PbB2ZrO6 (R-3)

The starting structure is a calculated one from the Open Quantum Materials Database.

Method
The geometry is from r2SCAN (our DFT code, 500 eV cutoff) under symmetry constraints. Single-point runs followed with the hybrid HSE06 (VASP). Values from PBEsol (our DFT code) follow a separate relaxation.

Computing times, on virtual CPUs of a shared AMD EPYC server
Method | k-points | One run
r2SCAN (our DFT code) | 6×6×6 | 25 s on 1 CPU
PBEsol (our DFT code) | 6×6×6 | 18 s on 1 CPU
r2SCAN (our DFT code, second run) | 6×6×6 | 27 s on 1 CPU
TASK (VASP) | 6×6×6 | not given
HSEsol (our DFT code) | 4×4×4 | 36 s on 1 CPU
HSE06 (VASP) | 4×4×4 | not given
HSE06+BSE (VASP) | 6×6×6 | not given
One run is the wall time to compute the 10-atom cell from scratch, at fixed geometry with those k-points, plus any analysis of its bands, orbitals and charges, which differs between methods. The time of a method with +BSE in its name includes its semilocal bands and screening, but not the run whose gap it borrows.

Spin-orbit coupling is left out of the properties listed below, though the crystal holds Pb.

Properties
Property | r2SCAN | HSE06 | PBEsol
Band gap (eV) | 4.51 | 5.47 | 3.93
Formation energy (eV/atom) | −2.706 | n/a | −2.543
Volume per atom (Å³) | 12.41 | n/a | 12.29
Mean static permittivity | 23.4 | n/a | 23.5
Bulk modulus (GPa) | n/a | n/a | 112
Harmonic-mean hole mass (m_e) | 2.12 | n/a | 1.84

In r2SCAN the gap is indirect; the valence edge is mainly O p. TASK in the program VASP disagrees on the harmonic-mean hole mass, giving 3.15 m_e. Excitons were added by the Bethe-Salpeter equation (HSE06+BSE, in VASP), on r2SCAN bands moved rigidly to the gap of HSE06. In tests, such excitons' binding energies lay 10 to 90% above those of published calculations. The ions are held still. In a polar crystal their screening weakens the real binding, at times severalfold if it is well under 1 eV. The equation's k-mesh and limited bands can put its refractive index 5% off, or 10% near the absorption edge. HSE06's gap is often 1 to 3 eV too narrow in a wide-gap crystal, and about 1 eV in a thin film, which puts the excitons too low by as much, and an index up to 15% too high. In HSE06+BSE, the lowest direct exciton's binding energy is 0.82 eV, the lowest bright exciton's energy is 4.80 eV and the mean refractive index at 589 nm is 2.09. The binding energy counts from the smallest direct gap, and that exciton is bright.

Stability
At 0 K, r2SCAN finds no imaginary vibration at the zone centre.

Structure
The crystal is trigonal (R-3). Its primitive cell in JSON:
{"lattice_angstrom": [[2.5402, 1.4666, 5.5535], [-2.5402, 1.4666, 5.5535], [0.0, -2.9332, 5.5535]], "species": ["B", "B", "O", "O", "O", "O", "O", "O", "Zr", "Pb"], "fractional": [[0.76, 0.76, 0.76], [0.24, 0.24, 0.24], [0.5241, 0.6985, 0.0549], [0.4759, 0.3015, 0.9451], [0.6985, 0.0549, 0.5241], [0.3015, 0.9451, 0.4759], [0.0549, 0.5241, 0.6985], [0.9451, 0.4759, 0.3015], [0.5, 0.5, 0.5], [0.0, 0.0, 0.0]]}